Monoclinic Cd4ZnHgSe5Te from first principles

This crystal was derived from Cd4Zn2Se5Te (Cm; itself made from CdSe by substitution) by replacing 50% of the Zn by Hg in an ordered pattern.

VASP relaxed the cell in HSE06, with PBE PAW potentials (Zn, Se, Cd, Te_GW, Hg), a 450 eV cutoff, Gaussian smearing of 0.02 eV, 25% exact exchange screened at 0.2 1/Å, and energies, forces and stresses corrected to twice the k-points along each axis by r2SCAN's change. A copy was also relaxed with r2SCAN (VASP).

Computing times, on virtual CPUs of a shared Intel Xeon server
Method | k-points | One run
HSE06 (VASP) | 3×3×2 | 6.9 min on 12 CPUs
r2SCAN (VASP) | 6×6×3 | 4.3 min on 8 CPUs
OFR2 (VASP) | 6×6×3 | 3.1 min on 6 CPUs
One run is the wall time to compute the 12-atom cell from scratch, at fixed geometry with those k-points, plus any analysis of its bands, orbitals and charges, which differs between methods. Semilocal runs correct the energies, forces and stresses of HSE06 (VASP) for a coarse k-mesh, and a single run's time leaves them out.

Spin-orbit coupling is left out of the properties listed below, though the crystal holds Hg and Te. The HSE06 k-mesh is coarse, which can put its gap about 0.1 eV off.

data_Cd4ZnHgSe5Te
_symmetry_space_group_name_H-M 'Cm'
_symmetry_Int_Tables_number 8
_cell_length_a 16.11
_cell_length_b 4.338
_cell_length_c 10.359
_cell_angle_alpha 90
_cell_angle_beta 105.63
_cell_angle_gamma 90
loop_
_atom_site_label
_atom_site_fract_x
_atom_site_fract_y
_atom_site_fract_z
Hg1 0.3899 0 0.2685
Zn1 0.772 0 0.563
Se1 0.8422 0 0.8082
Se2 0.2345 0 0.0931
Se3 0.5161 0 0.1472
Se4 0.189 0 0.4944
Se5 0.5702 0 0.7658
Cd1 0.7224 0 0.9436
Cd2 0.4413 0 0.8813
Cd3 0.1141 0 0.2277
Cd4 0.063 0 0.6163
Te1 0.8971 0 0.439

Property | Method and value
Band gap (eV) | HSE06 gives 0.97, r2SCAN gives 0.52
Formation energy (eV/atom) | HSE06 gives −0.659, r2SCAN gives −0.637
Volume per atom (Å³) | HSE06 gives 29.05, r2SCAN gives 28.92

In HSE06 the valence edge is mainly Te p and Se p; the conduction edge is mainly Cd s and Se s. Local-orbital vdW-DF2 in the program SIESTA disagrees on the band gap, giving 0.04 eV. PBEsol in the program VASP disagrees on the band gap, giving 0.04 eV.

At 0 K, the machine-learned potential PET-MAD-S 1.6 finds no imaginary vibration in a supercell of 24 atoms. Its HSE06 energy of mixing from Cd4Zn2Se5Te and Cd4Hg2Se5Te in the Cm structure is +4 meV/atom.